Relaxed structures: WSi2

One point defect at a time was put into strained WSi2: W vacancy; H interstitial; O interstitial. The perfect cell has 27 atoms. Its lattice was held, and the atoms relaxed.

WSi2 (I4/mmm), under +1% of biaxial strain in the (001) plane, relaxed in PBE (VASP):
{"group": "I4/mmm", "cell": {"a": 3.261, "c": 7.842}, "sites": [["Si", "4e", 0, 0, 0.3348], ["W", "2a", 0, 0, 0]]}

A neutral W vacancy in WSi2 (I4/mmm), under +1% of biaxial strain in the (001) plane, 27-atom cell, relaxed in PBE (VASP):
{"group": "I4/mmm", "cell": {"a": 9.784, "c": 7.842}, "sites": [["Si", "4e", 0, 0, 0.3353], ["Si", "16m", 0.1656, 0.1656, 0.161], ["Si", "16n", 0, 0.3321, 0.3331], ["W", "8h", 0.165, 0.165, 0.5], ["W", "8i", 0, 0.3344, 0]]}

A neutral H interstitial in WSi2 (I4/mmm), under +1% of biaxial strain in the (001) plane, 27-atom cell, relaxed in PBE (VASP):
{"group": "Imm2", "cell": {"a": 9.784, "b": 9.784, "c": 7.842}, "sites": [["H", "2b", 0, 0.5, 0.9504], ["Si", "2a", 0, 0, 0.0005], ["Si", "2a", 0, 0, 0.6694], ["Si", "4c", 0.1662, 0.5, 0.4991], ["Si", "4c", 0.1684, 0.5, 0.1711], ["Si", "4d", 0, 0.3182, 0.0052], ["Si", "4d", 0, 0.3319, 0.6675], ["Si", "8e", 0.1663, 0.1667, 0.5001], ["Si", "8e", 0.1688, 0.1655, 0.1708], ["W", "2a", 0, 0, 0.335], ["W", "4c", 0.1674, 0.5, 0.8342], ["W", "4d", 0, 0.333, 0.3337], ["W", "8e", 0.1666, 0.1668, 0.8348]]}

A neutral O interstitial in WSi2 (I4/mmm), under +1% of biaxial strain in the (001) plane, 27-atom cell, relaxed in PBE (VASP):
{"group": "Imm2", "cell": {"a": 7.842, "b": 9.784, "c": 9.784}, "sites": [["O", "2b", 0, 0.5, 0.4144], ["Si", "4c", 0.1658, 0.5, 0.1638], ["Si", "4c", 0.1661, 0.5, 0.8361], ["Si", "4c", 0.1745, 0.5, 0.5281], ["Si", "8e", 0.166, 0.1686, 0.1657], ["Si", "8e", 0.1664, 0.1661, 0.5008], ["Si", "8e", 0.1688, 0.1658, 0.8328], ["W", "2a", 0, 0, 0.3333], ["W", "2a", 0, 0, 0.665], ["W", "2a", 0, 0, 0.9944], ["W", "4d", 0, 0.3118, 0.3235], ["W", "4d", 0, 0.3296, 0.6718], ["W", "4d", 0, 0.3327, 0.9993]]}
